Relaxed structures: TaNb3Ni2Si4

In TaNb3Ni2Si4, every Ni atom was replaced by Co, Ru, Pd or Pt. Each began in the structure of TaNb3Ni2Si4, and the atoms and the lattice relaxed within its symmetry.

TaNb3Ni2Si4 (Cm), relaxed in HSE06:
{"group": "Cm", "cell": {"a": 8.508, "b": 5.025, "c": 7.227, "beta": 115.15}, "sites": [["Nb", "2a", 0.1999, 0.5, 0.3493], ["Nb", "2a", 0.1999, 0.5, 0.8508], ["Nb", "2a", 0.3001, 0, 0.6497], ["Ni", "2a", 0.0001, 0, 0.2497], ["Ni", "2a", 0.0003, 0, 0.7505], ["Si", "4b", 0.0004, 0.2637, 0.5003], ["Si", "4b", 0.4996, 0.2361, 0.9997], ["Ta", "2a", 0.2998, 0, 0.1501]]}

TaNb3Co2Si4 (Cm), relaxed in PBEsol:
{"group": "Cm", "cell": {"a": 8.51, "b": 5.008, "c": 7.152, "beta": 114.85}, "sites": [["Co", "2a", 0.001, 0, 0.7509], ["Co", "2a", 0.5, 0.5, 0.2496], ["Nb", "2a", 0.2015, 0.5, 0.8514], ["Nb", "2a", 0.2018, 0.5, 0.3503], ["Nb", "2a", 0.2985, 0, 0.6487], ["Si", "4b", 0.0004, 0.2638, 0.5002], ["Si", "4b", 0.4995, 0.2357, 0.9997], ["Ta", "2a", 0.2975, 0, 0.1493]]}

TaNb3Co2Si4 (Cm), relaxed in HSE06:
{"group": "Cm", "cell": {"a": 8.524, "b": 5.007, "c": 7.129, "beta": 114.72}, "sites": [["Co", "2a", 0.0008, 0, 0.7508], ["Co", "2a", 0.4999, 0.5, 0.2495], ["Nb", "2a", 0.2013, 0.5, 0.8511], ["Nb", "2a", 0.2015, 0.5, 0.3504], ["Nb", "2a", 0.2987, 0, 0.6491], ["Si", "4b", 0.0003, 0.2632, 0.5003], ["Si", "4b", 0.4997, 0.2363, 0.9997], ["Ta", "2a", 0.2979, 0, 0.1491]]}

TaNb3Ru2Si4 (Cm), relaxed in PBEsol:
{"group": "Cm", "cell": {"a": 8.6, "b": 5.154, "c": 7.385, "beta": 115.4}, "sites": [["Nb", "2a", 0.2015, 0.5, 0.3511], ["Nb", "2a", 0.2981, 0, 0.6497], ["Nb", "2a", 0.2983, 0, 0.1487], ["Ru", "2a", 0.499, 0.5, 0.249], ["Ru", "2a", 0.5, 0.5, 0.7504], ["Si", "4b", 0.0006, 0.2751, 0.0003], ["Si", "4b", 0.4996, 0.2257, 0.4997], ["Ta", "2a", 0.2029, 0.5, 0.8509]]}

TaNb3Ru2Si4 (Cm), relaxed in HSE06:
{"group": "Cm", "cell": {"a": 8.631, "b": 5.15, "c": 7.362, "beta": 115.22}, "sites": [["Nb", "2a", 0.2015, 0.5, 0.3513], ["Nb", "2a", 0.2982, 0, 0.6491], ["Nb", "2a", 0.2983, 0, 0.1493], ["Ru", "2a", 0.0004, 0, 0.7507], ["Ru", "2a", 0.4991, 0.5, 0.249], ["Si", "4b", 0.0003, 0.2744, 0.0003], ["Si", "4b", 0.4995, 0.2266, 0.4996], ["Ta", "2a", 0.2028, 0.5, 0.8508]]}

TaNb3Pd2Si4 (Cm), relaxed in PBEsol:
{"group": "Cm", "cell": {"a": 8.529, "b": 5.202, "c": 7.51, "beta": 116.12}, "sites": [["Nb", "2a", 0.1984, 0.5, 0.3496], ["Nb", "2a", 0.3015, 0, 0.6517], ["Nb", "2a", 0.3015, 0, 0.1497], ["Pd", "2a", 0.4995, 0.5, 0.75], ["Pd", "2a", 0.4997, 0.5, 0.2497], ["Si", "4b", 0.0006, 0.2767, 0.0003], ["Si", "4b", 0.4997, 0.2234, 0.4998], ["Ta", "2a", 0.1988, 0.5, 0.8491]]}

TaNb3Pd2Si4 (Cm), relaxed in HSE06:
{"group": "Cm", "cell": {"a": 8.557, "b": 5.205, "c": 7.516, "beta": 116.05}, "sites": [["Nb", "2a", 0.198, 0.5, 0.8499], ["Nb", "2a", 0.1981, 0.5, 0.3483], ["Nb", "2a", 0.302, 0, 0.6506], ["Pd", "2a", 0.0002, 0, 0.7503], ["Pd", "2a", 0.0004, 0, 0.2499], ["Si", "4b", 0.0003, 0.2761, 0.5002], ["Si", "4b", 0.4995, 0.2238, 0.9997], ["Ta", "2a", 0.3017, 0, 0.1511]]}

TaNb3Pt2Si4 (Cm), relaxed in PBEsol:
{"group": "Cm", "cell": {"a": 8.555, "b": 5.207, "c": 7.527, "beta": 116.1}, "sites": [["Nb", "2a", 0.1984, 0.5, 0.8504], ["Nb", "2a", 0.1984, 0.5, 0.348], ["Nb", "2a", 0.3019, 0, 0.6502], ["Pt", "2a", 0.0005, 0, 0.25], ["Pt", "2a", 0.0005, 0, 0.7505], ["Si", "4b", 0.0005, 0.2785, 0.5003], ["Si", "4b", 0.4991, 0.2212, 0.9996], ["Ta", "2a", 0.301, 0, 0.1512]]}

TaNb3Pt2Si4 (Cm), relaxed in HSE06:
{"group": "Cm", "cell": {"a": 8.583, "b": 5.212, "c": 7.516, "beta": 115.98}, "sites": [["Nb", "2a", 0.1979, 0.5, 0.8498], ["Nb", "2a", 0.1979, 0.5, 0.3482], ["Nb", "2a", 0.3024, 0, 0.6505], ["Pt", "2a", 0.0004, 0, 0.2499], ["Pt", "2a", 0.0005, 0, 0.7506], ["Si", "4b", 0.0005, 0.2782, 0.5003], ["Si", "4b", 0.4992, 0.2214, 0.9995], ["Ta", "2a", 0.3014, 0, 0.1513]]}

TaNb3Pt2Si4 (Cm), held on the lattice of TaNb3Ni2Si4, relaxed in r2SCAN:
{"group": "Cm", "cell": {"a": 8.527, "b": 5.032, "c": 7.251, "beta": 115.17}, "sites": [["Nb", "2a", 0.2001, 0.5, 0.851], ["Nb", "2a", 0.2001, 0.5, 0.3491], ["Nb", "2a", 0.3002, 0, 0.6496], ["Pt", "2a", 0.0004, 0, 0.7504], ["Pt", "2a", 0.0004, 0, 0.25], ["Si", "4b", 0.0004, 0.2805, 0.5002], ["Si", "4b", 0.4994, 0.2193, 0.9997], ["Ta", "2a", 0.2994, 0, 0.1501]]}

TaNb3Pt2Si4 (Cm), held on the lattice of TaNb3Ni2Si4, relaxed in PBEsol:
{"group": "Cm", "cell": {"a": 8.484, "b": 5.027, "c": 7.222, "beta": 115.2}, "sites": [["Nb", "2a", 0.2003, 0.5, 0.8512], ["Nb", "2a", 0.2004, 0.5, 0.3492], ["Nb", "2a", 0.2999, 0, 0.6494], ["Pt", "2a", 0.0002, 0, 0.7503], ["Pt", "2a", 0.0004, 0, 0.25], ["Si", "4b", 0.0006, 0.2808, 0.5004], ["Si", "4b", 0.4992, 0.2189, 0.9996], ["Ta", "2a", 0.299, 0, 0.15]]}

TaNb3Pt2Si4 (Cm), held on the lattice of TaNb3Ni2Si4, relaxed in HSE06:
{"group": "Cm", "cell": {"a": 8.508, "b": 5.024, "c": 7.228, "beta": 115.15}, "sites": [["Nb", "2a", 0.1999, 0.5, 0.8507], ["Nb", "2a", 0.2, 0.5, 0.3493], ["Nb", "2a", 0.3004, 0, 0.6496], ["Pt", "2a", 0.0002, 0, 0.7503], ["Pt", "2a", 0.0003, 0, 0.25], ["Si", "4b", 0.0006, 0.2804, 0.5004], ["Si", "4b", 0.4993, 0.2193, 0.9995], ["Ta", "2a", 0.2994, 0, 0.1501]]}
